Relaxed structures: Mg2WRh3

In Mg2WRh3, every Rh atom was replaced by Cu, Pt or Au. Each began in the structure of Mg2WRh3, and the atoms and the lattice relaxed within its symmetry.

Mg2WRh3 (P4/mmm), relaxed in SOGGA (VASP):
{"group": "P4/mmm", "cell": {"a": 2.888, "c": 10.434}, "sites": [["Mg", "2g", 0, 0, 0.3375], ["Rh", "1d", 0.5, 0.5, 0.5], ["Rh", "2h", 0.5, 0.5, 0.1651], ["W", "1a", 0, 0, 0]]}

Mg2WRh3 (P4/mmm), relaxed in r2SCAN+D3(BJ) (our DFT code):
{"group": "P4/mmm", "cell": {"a": 2.927, "c": 10.066}, "sites": [["Mg", "2g", 0, 0, 0.3403], ["Rh", "1d", 0.5, 0.5, 0.5], ["Rh", "2h", 0.5, 0.5, 0.1694], ["W", "1a", 0, 0, 0]]}

Mg2WRh3 (P4/mmm), relaxed in WC (SIESTA):
{"group": "P4/mmm", "cell": {"a": 2.913, "c": 10.453}, "sites": [["Mg", "2g", 0, 0, 0.3378], ["Rh", "1d", 0.5, 0.5, 0.5], ["Rh", "2h", 0.5, 0.5, 0.1649], ["W", "1a", 0, 0, 0]]}

Mg2WCu3 (P4/mmm), relaxed in PBEsol (our DFT code):
{"group": "P4/mmm", "cell": {"a": 2.799, "c": 10.897}, "sites": [["Cu", "1d", 0.5, 0.5, 0.5], ["Cu", "2h", 0.5, 0.5, 0.1617], ["Mg", "2g", 0, 0, 0.3307], ["W", "1a", 0, 0, 0]]}

Mg2WCu3 (P4/mmm), relaxed in SOGGA (VASP):
{"group": "P4/mmm", "cell": {"a": 2.765, "c": 11.14}, "sites": [["Cu", "1d", 0.5, 0.5, 0.5], ["Cu", "2h", 0.5, 0.5, 0.1617], ["Mg", "2g", 0, 0, 0.3307], ["W", "1a", 0, 0, 0]]}

Mg2WCu3 (P4/mmm), relaxed in r2SCAN+D3(BJ) (our DFT code):
{"group": "P4/mmm", "cell": {"a": 2.806, "c": 10.69}, "sites": [["Cu", "1d", 0.5, 0.5, 0.5], ["Cu", "2h", 0.5, 0.5, 0.1643], ["Mg", "2g", 0, 0, 0.3318], ["W", "1a", 0, 0, 0]]}

Mg2WCu3 (P4/mmm), relaxed in WC (SIESTA):
{"group": "P4/mmm", "cell": {"a": 2.832, "c": 10.714}, "sites": [["Cu", "1d", 0.5, 0.5, 0.5], ["Cu", "2h", 0.5, 0.5, 0.162], ["Mg", "2g", 0, 0, 0.3309], ["W", "1a", 0, 0, 0]]}

Mg2WPt3 (P4/mmm), relaxed in PBEsol (our DFT code):
{"group": "P4/mmm", "cell": {"a": 2.823, "c": 11.514}, "sites": [["Mg", "2g", 0, 0, 0.3369], ["Pt", "1d", 0.5, 0.5, 0.5], ["Pt", "2h", 0.5, 0.5, 0.163], ["W", "1a", 0, 0, 0]]}

Mg2WPt3 (P4/mmm), relaxed in SOGGA (VASP):
{"group": "P4/mmm", "cell": {"a": 2.812, "c": 11.514}, "sites": [["Mg", "2g", 0, 0, 0.3366], ["Pt", "1d", 0.5, 0.5, 0.5], ["Pt", "2h", 0.5, 0.5, 0.1628], ["W", "1a", 0, 0, 0]]}

Mg2WPt3 (P4/mmm), relaxed in r2SCAN+D3(BJ) (our DFT code):
{"group": "P4/mmm", "cell": {"a": 2.823, "c": 11.417}, "sites": [["Mg", "2g", 0, 0, 0.3378], ["Pt", "1d", 0.5, 0.5, 0.5], ["Pt", "2h", 0.5, 0.5, 0.1654], ["W", "1a", 0, 0, 0]]}

Mg2WPt3 (P4/mmm), relaxed in WC (SIESTA):
{"group": "P4/mmm", "cell": {"a": 2.835, "c": 11.525}, "sites": [["Mg", "2g", 0, 0, 0.3366], ["Pt", "1d", 0.5, 0.5, 0.5], ["Pt", "2h", 0.5, 0.5, 0.1628], ["W", "1a", 0, 0, 0]]}

Mg2WAu3 (P4/mmm), unstable to distortion according to a learned potential, relaxed in PBEsol (our DFT code):
{"group": "P4/mmm", "cell": {"a": 2.932, "c": 11.612}, "sites": [["Au", "1d", 0.5, 0.5, 0.5], ["Au", "2h", 0.5, 0.5, 0.1661], ["Mg", "2g", 0, 0, 0.3331], ["W", "1a", 0, 0, 0]]}

Mg2WAu3 (P4/mmm), unstable to distortion according to a learned potential, relaxed in SOGGA (VASP):
{"group": "P4/mmm", "cell": {"a": 2.916, "c": 11.626}, "sites": [["Au", "1d", 0.5, 0.5, 0.5], ["Au", "2h", 0.5, 0.5, 0.1658], ["Mg", "2g", 0, 0, 0.3331], ["W", "1a", 0, 0, 0]]}

Mg2WAu3 (P4/mmm), unstable to distortion according to a learned potential, relaxed in r2SCAN+D3(BJ) (our DFT code):
{"group": "P4/mmm", "cell": {"a": 2.928, "c": 11.571}, "sites": [["Au", "1d", 0.5, 0.5, 0.5], ["Au", "2h", 0.5, 0.5, 0.1689], ["Mg", "2g", 0, 0, 0.3341], ["W", "1a", 0, 0, 0]]}

Mg2WAu3 (P4/mmm), unstable to distortion according to a learned potential, relaxed in WC (SIESTA):
{"group": "P4/mmm", "cell": {"a": 2.988, "c": 11.352}, "sites": [["Au", "1d", 0.5, 0.5, 0.5], ["Au", "2h", 0.5, 0.5, 0.1653], ["Mg", "2g", 0, 0, 0.3328], ["W", "1a", 0, 0, 0]]}

Mg2WCu3 (P4/mmm), held on the lattice of Mg2WRh3, relaxed in r2SCAN (our DFT code):
{"group": "P4/mmm", "cell": {"a": 2.939, "c": 10.17}, "sites": [["Cu", "1d", 0.5, 0.5, 0.5], ["Cu", "2h", 0.5, 0.5, 0.1623], ["Mg", "2g", 0, 0, 0.3302], ["W", "1a", 0, 0, 0]]}

Mg2WCu3 (P4/mmm), held on the lattice of Mg2WRh3, relaxed in PBEsol (our DFT code):
{"group": "P4/mmm", "cell": {"a": 2.895, "c": 10.433}, "sites": [["Cu", "1d", 0.5, 0.5, 0.5], ["Cu", "2h", 0.5, 0.5, 0.1607], ["Mg", "2g", 0, 0, 0.3301], ["W", "1a", 0, 0, 0]]}

Mg2WCu3 (P4/mmm), held on the lattice of Mg2WRh3, relaxed in SOGGA (VASP):
{"group": "P4/mmm", "cell": {"a": 2.888, "c": 10.436}, "sites": [["Cu", "1d", 0.5, 0.5, 0.5], ["Cu", "2h", 0.5, 0.5, 0.1606], ["Mg", "2g", 0, 0, 0.3299], ["W", "1a", 0, 0, 0]]}

Mg2WCu3 (P4/mmm), held on the lattice of Mg2WRh3, relaxed in r2SCAN+D3(BJ) (our DFT code):
{"group": "P4/mmm", "cell": {"a": 2.927, "c": 10.072}, "sites": [["Cu", "1d", 0.5, 0.5, 0.5], ["Cu", "2h", 0.5, 0.5, 0.1639], ["Mg", "2g", 0, 0, 0.3311], ["W", "1a", 0, 0, 0]]}

Mg2WCu3 (P4/mmm), held on the lattice of Mg2WRh3, relaxed in WC (SIESTA):
{"group": "P4/mmm", "cell": {"a": 2.913, "c": 10.454}, "sites": [["Cu", "1d", 0.5, 0.5, 0.5], ["Cu", "2h", 0.5, 0.5, 0.1601], ["Mg", "2g", 0, 0, 0.3297], ["W", "1a", 0, 0, 0]]}
